Relaxed structures: LaRu

One point defect at a time was put into LaRu: Xe interstitial; O interstitial; C interstitial. The perfect cell has 32 atoms. Its lattice was held, and the atoms relaxed.

LaRu (P63/mmc), relaxed in r2SCAN+rVV10:
{"group": "P6_3/mmc", "cell": {"a": 4.907, "c": 4.829}, "sites": [["La", "2d", "1/3", "2/3", 0.75], ["Ru", "2a", 0, 0, 0]]}

A neutral Xe interstitial in LaRu (P63/mmc), 32-atom cell, relaxed in r2SCAN:
33
Lattice="0 0 9.6859 9.8663 0 0 -4.9331 8.5445 0" pbc="T T T"
Ru 7.276 4.227 0.002
Ru 4.832 8.46 0.002
Ru -0.231 8.411 0.092
La 4.896 2.55 1.036
La 2.19 7.237 1.036
La -2.577 7.056 1.25
La -0.269 2.693 1.473
Ru 2.158 4.094 2.261
Ru 7.208 4.167 2.389
Ru 4.746 8.431 2.389
Ru -0.169 8.447 2.531
La 4.44 5.411 2.577
La 2.357 1.286 3.701
La -0.175 5.67 3.701
La 7.254 1.34 3.765
Ru 2.343 4.201 4.681
Ru 9.741 0.11 4.818
Ru 7.432 4.109 4.818
Ru -0.039 8.522 4.921
Xe 5.477 6.01 5.329
La -0.017 2.838 5.979
La 4.815 2.831 5.996
La 2.392 7.026 5.996
La -2.08 7.344 6.749
Ru 2.429 4.25 7.083
Ru -0.008 0.036 7.297
Ru -2.439 4.247 7.297
Ru 5.064 0.076 7.356
La 7.45 1.453 8.267
La 4.891 5.672 8.496
La 2.284 1.556 8.658
La 0.023 5.472 8.658
Ru 2.504 4.294 9.528

A neutral Xe interstitial in LaRu (P63/mmc), 32-atom cell, relaxed in PBEsol:
33
Lattice="0 0 9.6529 9.7034 0 0 -4.8517 8.4034 0" pbc="T T T"
Ru 7.146 4.171 0.01
Ru 4.76 8.305 0.01
Ru -0.248 8.26 0.079
La 4.815 2.509 1.032
La 2.154 7.117 1.032
La -2.537 6.939 1.235
La -0.268 2.646 1.45
Ru 2.103 4.015 2.251
Ru 7.089 4.1 2.392
Ru 4.67 8.291 2.392
Ru -0.165 8.308 2.52
La 4.373 5.326 2.551
La 2.316 1.256 3.69
La 7.126 1.313 3.742
La -0.18 5.58 3.69
Ru 2.319 4.14 4.656
Ru 9.579 0.099 4.811
Ru 7.301 4.044 4.811
Ru -0.052 8.373 4.904
Xe 5.4 5.919 5.281
La -0.003 2.799 5.956
La 4.745 2.781 5.978
La 2.355 6.92 5.978
La -2.069 7.209 6.779
Ru 2.391 4.182 7.051
Ru -0.009 0.036 7.275
Ru 4.996 0.084 7.327
Ru -2.399 4.176 7.275
La 7.341 1.437 8.255
La 4.803 5.574 8.447
La 2.247 1.538 8.632
La 0.03 5.379 8.632
Ru 2.478 4.232 9.496

A neutral Xe interstitial in LaRu (P63/mmc), 32-atom cell, relaxed in r2SCAN+rVV10:
33
Lattice="0 0 9.6587 9.8134 0 0 -4.9067 8.4987 0" pbc="T T T"
Ru 7.236 4.209 0.003
Ru 4.809 8.411 0.003
Ru -0.224 8.369 0.082
La 4.862 2.545 1.042
La 2.182 7.187 1.042
La -2.558 7.022 1.252
La -0.258 2.684 1.45
Ru 2.148 4.073 2.259
Ru 7.174 4.149 2.386
Ru 4.726 8.388 2.386
Ru -0.163 8.405 2.514
La 4.431 5.391 2.566
La 2.343 1.282 3.692
La 7.222 1.337 3.745
La -0.171 5.637 3.692
Ru 2.335 4.181 4.671
Ru 9.696 0.101 4.807
Ru 7.389 4.097 4.807
Ru -0.042 8.474 4.898
Xe 5.427 5.966 5.324
La -0.02 2.821 5.973
La 4.792 2.81 5.979
La 2.376 6.995 5.979
La -2.083 7.296 6.718
Ru 2.412 4.225 7.066
Ru -0.013 0.033 7.275
Ru 5.037 0.075 7.327
Ru -2.431 4.221 7.275
La 7.402 1.441 8.267
La 4.861 5.64 8.476
La 2.281 1.538 8.624
La 0.019 5.456 8.624
Ru 2.484 4.267 9.504

A neutral O interstitial in LaRu (P63/mmc), 32-atom cell, relaxed in r2SCAN:
{"group": "Amm2", "cell": {"a": 9.686, "b": 9.866, "c": 17.089}, "sites": [["La", "2a", 0, 0, 0.332], ["La", "2a", 0, 0, 0.8348], ["La", "2b", 0.5, 0, 0.3356], ["La", "2b", 0.5, 0, 0.8378], ["La", "4c", 0.2479, 0, 0.6698], ["La", "4c", 0.2641, 0, 0.1651], ["La", "4d", 0, 0.2487, 0.0846], ["La", "4e", 0.5, 0.2498, 0.5861], ["La", "8f", 0.2495, 0.2481, 0.4176], ["O", "2b", 0.5, 0, 0.1], ["Ru", "4c", 0.1215, 0, 0.9981], ["Ru", "4c", 0.1254, 0, 0.502], ["Ru", "4c", 0.3665, 0, 0.9964], ["Ru", "4c", 0.3754, 0, 0.5021], ["Ru", "8f", 0.1248, 0.2488, 0.2503], ["Ru", "8f", 0.3749, 0.2499, 0.7523]]}

A neutral O interstitial in LaRu (P63/mmc), 32-atom cell, relaxed in PBEsol:
{"group": "Amm2", "cell": {"a": 9.653, "b": 9.703, "c": 16.807}, "sites": [["La", "2a", 0, 0, 0.1663], ["La", "2a", 0, 0, 0.6675], ["La", "2b", 0.5, 0, 0.1624], ["La", "2b", 0.5, 0, 0.6647], ["La", "4c", 0.2477, 0, 0.3303], ["La", "4c", 0.2634, 0, 0.835], ["La", "4d", 0, 0.2482, 0.9156], ["La", "4e", 0.5, 0.2488, 0.4138], ["La", "8f", 0.2496, 0.248, 0.5823], ["O", "2b", 0.5, 0, 0.899], ["Ru", "4c", 0.1217, 0, 0.0026], ["Ru", "4c", 0.1255, 0, 0.498], ["Ru", "4c", 0.3669, 0, 0.0028], ["Ru", "4c", 0.3753, 0, 0.4981], ["Ru", "8f", 0.1248, 0.2484, 0.7498], ["Ru", "8f", 0.3748, 0.2493, 0.2474]]}

A neutral O interstitial in LaRu (P63/mmc), 32-atom cell, relaxed in r2SCAN+rVV10:
{"group": "Amm2", "cell": {"a": 9.659, "b": 9.813, "c": 16.997}, "sites": [["La", "2a", 0, 0, 0.3323], ["La", "2a", 0, 0, 0.8346], ["La", "2b", 0.5, 0, 0.3352], ["La", "2b", 0.5, 0, 0.8378], ["La", "4c", 0.248, 0, 0.6698], ["La", "4c", 0.2633, 0, 0.1651], ["La", "4d", 0, 0.2488, 0.0845], ["La", "4e", 0.5, 0.2494, 0.5861], ["La", "8f", 0.2496, 0.248, 0.4176], ["O", "2b", 0.5, 0, 0.1006], ["Ru", "4c", 0.1216, 0, 0.9981], ["Ru", "4c", 0.1254, 0, 0.502], ["Ru", "4c", 0.3667, 0, 0.9965], ["Ru", "4c", 0.3753, 0, 0.5019], ["Ru", "8f", 0.1248, 0.2486, 0.2503], ["Ru", "8f", 0.3749, 0.2497, 0.7524]]}

A neutral C interstitial in LaRu (P63/mmc), 32-atom cell, relaxed in r2SCAN:
{"group": "Amm2", "cell": {"a": 9.686, "b": 9.866, "c": 17.089}, "sites": [["C", "2b", 0.5, 0, 0.076], ["La", "2a", 0, 0, 0.3301], ["La", "2a", 0, 0, 0.8388], ["La", "2b", 0.5, 0, 0.3343], ["La", "2b", 0.5, 0, 0.8369], ["La", "4c", 0.2402, 0, 0.6731], ["La", "4c", 0.2678, 0, 0.1653], ["La", "4d", 0, 0.2491, 0.0859], ["La", "4e", 0.5, 0.2346, 0.5885], ["La", "8f", 0.2472, 0.2443, 0.4176], ["Ru", "4c", 0.1205, 0, 0.0003], ["Ru", "4c", 0.1257, 0, 0.5025], ["Ru", "4c", 0.3619, 0, 0.9951], ["Ru", "4c", 0.3753, 0, 0.5021], ["Ru", "8f", 0.125, 0.2497, 0.2512], ["Ru", "8f", 0.375, 0.2497, 0.753]]}

A neutral C interstitial in LaRu (P63/mmc), 32-atom cell, relaxed in PBEsol:
{"group": "Amm2", "cell": {"a": 9.653, "b": 9.703, "c": 16.807}, "sites": [["C", "2b", 0.5, 0, 0.922], ["La", "2a", 0, 0, 0.162], ["La", "2a", 0, 0, 0.669], ["La", "2b", 0.5, 0, 0.1647], ["La", "2b", 0.5, 0, 0.6648], ["La", "4c", 0.2393, 0, 0.3279], ["La", "4c", 0.2691, 0, 0.8341], ["La", "4d", 0, 0.2478, 0.9139], ["La", "4e", 0.5, 0.2351, 0.4118], ["La", "8f", 0.2471, 0.2451, 0.5823], ["Ru", "4c", 0.1208, 0, 0.9992], ["Ru", "4c", 0.1256, 0, 0.4977], ["Ru", "4c", 0.3631, 0, 0.0057], ["Ru", "4c", 0.3751, 0, 0.498], ["Ru", "8f", 0.125, 0.2495, 0.7487], ["Ru", "8f", 0.3749, 0.2488, 0.2468]]}

A neutral C interstitial in LaRu (P63/mmc), 32-atom cell, relaxed in r2SCAN+rVV10:
{"group": "Amm2", "cell": {"a": 9.659, "b": 9.813, "c": 16.997}, "sites": [["C", "2b", 0.5, 0, 0.0771], ["La", "2a", 0, 0, 0.3306], ["La", "2a", 0, 0, 0.8385], ["La", "2b", 0.5, 0, 0.3341], ["La", "2b", 0.5, 0, 0.8368], ["La", "4c", 0.2405, 0, 0.6729], ["La", "4c", 0.2668, 0, 0.1655], ["La", "4d", 0, 0.2491, 0.0858], ["La", "4e", 0.5, 0.2347, 0.5884], ["La", "8f", 0.2474, 0.2445, 0.4176], ["Ru", "4c", 0.1206, 0, 0.0004], ["Ru", "4c", 0.1256, 0, 0.5026], ["Ru", "4c", 0.3622, 0, 0.9951], ["Ru", "4c", 0.3752, 0, 0.5019], ["Ru", "8f", 0.125, 0.2496, 0.2512], ["Ru", "8f", 0.375, 0.2494, 0.7531]]}
